Crystal record: Sr2Ca2NiCo3 (Pmm2)

Sr2Ca2NiCo3 was derived from Ca4NiCu3 (Pmm2) by replacing Cu by Co, then making a 1 + 1 superlattice of Ca and Sr (100) planes (on the ordered crystal's own axes).

VASP relaxed the cell in PBEsol, with PBE PAW potentials (Ca_sv, Co, Ni, Sr_sv), a 450 eV cutoff, Gaussian smearing of 0.1 eV. That geometry also served for r2SCAN (VASP). A copy was also relaxed with the machine-learned potential MACE-MPA-0.

Computing times, on virtual CPUs of a shared Intel Xeon server
Method | k-points | One run
PBEsol (VASP) | 9×9×4 | not given
r2SCAN (VASP) | 9×9×4 | not given
MACE-MPA-0 | n/a | under 1 s on 1 CPU
PBEsol+DMFT (w2dynamics) | 10×8×4 | 15 min on 16 CPUs
One run is the wall time to compute the 8-atom cell from scratch, at fixed geometry with those k-points, plus any analysis of its bands, orbitals and charges, which differs between methods. DMFT's k-points and times are for primitive cells, which can have fewer atoms, and one run covers its bands and all the iterations of its loop.

The spins were started parallel, and another order may lie lower.

data_Sr2Ca2NiCo3
_symmetry_space_group_name_H-M 'Pmm2'
_symmetry_Int_Tables_number 25
_cell_length_a 3.985
_cell_length_b 4.385
_cell_length_c 10.536
_cell_angle_alpha 90
_cell_angle_beta 90
_cell_angle_gamma 90
loop_
_atom_site_label
_atom_site_fract_x
_atom_site_fract_y
_atom_site_fract_z
Sr1 0 0 0.9977
Ca1 0.5 0 0.7154
Sr2 0 0.5 0.4994
Ca2 0.5 0.5 0.2147
Ni1 0 0 0.3017
Co1 0.5 0 0.3853
Co2 0 0.5 0.8036
Co3 0.5 0.5 0.8876

Property | PBEsol | MACE-MPA-0 | r2SCAN
Formation energy (eV/atom) | 0.199 | 0.150 | n/a
Spin moment per atom (μB) | 0.31 | n/a | 0.49
Volume per atom (Å³) | 23.01 | 24.64 | n/a
Bulk modulus (GPa) | n/a | 36 | n/a

It has no band gap in PBEsol, and the states at the Fermi level are mainly Co d. Dynamical mean-field theory (PBEsol+DMFT in w2dynamics; U = 7.3 eV and J = 0.88 eV on Co d; U = 8.5 eV and J = 0.93 eV on Ni d) describes the paramagnet at 600 K. Such results depend on U and J. The paramagnet is a Fermi liquid. It has a mass enhancement of 2.4 and unscreened d moments of up to 0.8 μB.

At 0 K, MACE-MPA-0 finds no imaginary vibration in a supercell of 32 atoms. In PBEsol it is unstable against its elements.